Crystal record: Ta3C2 (R-3c)

This crystal was modelled from Zr3C2 (R-3c; itself made from Zr3N2 by substitution) by replacing Zr by Ta.

Our DFT code relaxed the cell in r2SCAN, with our DFT code's soft PAW datasets, plane waves to 500 eV, Gaussian smearing of 0.1 eV. A copy was also relaxed with the hybrid HSE06 (our DFT code).

Computing times, on virtual CPUs of a shared Intel Xeon server
Method | k-points | One run
r2SCAN (our DFT code) | 7×7×7 | 75 s on 1 CPU
SCAN+rVV10 (VASP) | 7×7×7 | not given
r2SCAN+SOC (our DFT code) | 7×7×7 | 2.1 min on 1 CPU
HSE06 (our DFT code) | 7×7×7 | 84 s on 6 CPUs
One run is the wall time to compute the 10-atom cell from scratch, at fixed geometry with those k-points, plus any analysis of its bands, orbitals and charges, which differs between methods.

The formation energy's elemental references include diamond-cubic C. The resistivity is only the part that phonons cause in a perfect, ordered crystal, by the Boltzmann equation with harmonic phonons and no thermal expansion. In tests, half of 74 compounds measured 1.1 to 2 times r2SCAN's value, or 1.2 to 2.1 times PBEsol's, in part from their defects. A quarter measured more, carbides often several times as much, and a few about a third less than was computed. Spin-orbit coupling is left out, and can matter with Ta: in tests with Ta, W, Re, Ir and Pt, leaving it out put the resistivity 4 to 36% low. With a mean free path under about 3 nm a real metal's resistivity begins to saturate. That is left out, and may be why PBEsol puts titanium's and vanadium's about 25% high. Vanadium's is 60% high in r2SCAN, which makes its coupling too strong. The mean over directions is the inverse of the mean conductivity, and is near a polycrystal's value. HSE06 tends to make a metal's bands too wide and its moments too large, so a GGA is often nearer to measurement.

Formation energy (eV/atom): r2SCAN gives −0.691, HSE06 gives −0.724
Volume per atom (Å³): r2SCAN gives 12.79, HSE06 gives 12.70
Resistivity from phonons at 300 K (mean over directions), in μΩ cm: r2SCAN gives 56.4

It has no band gap in r2SCAN, and the states at the Fermi level are mainly Ta d. It has none in HSE06 either.

A sample of this composition has been made, with a cell that fits R-3m (Gusev et al., 2007).

At 0 K, r2SCAN finds no imaginary vibration in a supercell of 80 atoms.

{"space_group": "R-3c (No. 167, hexagonal axes)", "abc_angstrom": [5.448, 5.448, 14.924], "angles": [90, 90, 120], "sites": [["C", "12c", 0, 0, 0.1598], ["Ta", "18e", 0, 0.3262, 0.25]]}